Computed properties of RhPt2Cu4Ni (I4/mmm)

This crystal was built from RhPt2Cu5 (I4/mmm) by replacing 20% of the Cu by Ni in an ordered pattern.

r2SCAN: meta-GGA DFT (our DFT code), gave the structure
HSE06: hybrid DFT (our DFT code), at the r2SCAN geometry
MACE-MPA-0: machine-learned potential, relaxed for itself
HISS: hybrid DFT (our DFT code), at the r2SCAN geometry

Computing times, on virtual CPUs of a shared AMD EPYC server
Method | k-points | One run
r2SCAN (our DFT code) | 9×9×9 | 86 s on 1 CPU
r2SCAN (GPAW) | 9×9×9 | not given
r2SCAN+rVV10 (our DFT code) | 9×9×9 | 42 s on 1 CPU
HSE06 (our DFT code) | 7×7×7 | 32 s on 6 CPUs
HISS (our DFT code) | 7×7×7 | 35 s on 6 CPUs
MACE-MPA-0 | n/a | under 1 s on 1 CPU
One run is the wall time to compute the 8-atom cell from scratch, at fixed geometry with those k-points, plus any analysis of its bands, orbitals and charges, which differs between methods.

The properties listed below are for a state with no moment on Ni. HSE06 tends to make a metal's bands too wide and its moments too large, so a GGA is often nearer to measurement. HISS tends to make a metal's bands too wide and its moments too large, so a GGA is often nearer to measurement. HISS is a doubly range-separated hybrid on PBE, with exact exchange only at middle range. The density of states is a broadened average over interpolated bands, and can be 20% or more from the value at the Fermi level itself.

The crystal is tetragonal (I4/mmm). Its primitive cell in JSON:
{"lattice_angstrom": [[-2.6571, 2.6571, 3.606], [2.6571, -2.6571, 3.606], [2.6571, 2.6571, -3.606]], "species": ["Ni", "Cu", "Cu", "Cu", "Cu", "Rh", "Pt", "Pt"], "fractional": [[0.5, 0.5, 0.0], [0.5, 0.5, 0.5], [0.5, 0.0, 0.0], [0.0, 0.0, 0.5], [0.0, 0.5, 0.0], [0.0, 0.0, 0.0], [0.5, 0.0, 0.5], [0.0, 0.5, 0.5]]}

Property | Method and value
Formation energy (eV/atom) | r2SCAN gives −0.021, MACE-MPA-0 gives −0.026
Volume per atom (Å³) | r2SCAN gives 12.73, MACE-MPA-0 gives 13.20
Bulk modulus (GPa) | MACE-MPA-0 gives 168
Density of states within 0.4 eV of E_F (states/eV per atom) | r2SCAN gives 1.32, HSE06 gives 0.65, HISS gives 0.54

It has no band gap in r2SCAN, and the states at the Fermi level are mainly Ni d, Rh d, Pt d and Cu d. It has none in HSE06 or HISS either.

At 0 K, PBEsol in our DFT code finds no imaginary vibration at the zone centre. Its r2SCAN energy of mixing from RhPt2Cu5 and RhPt2Ni5 in the I4/mmm structure is +56 meV/atom.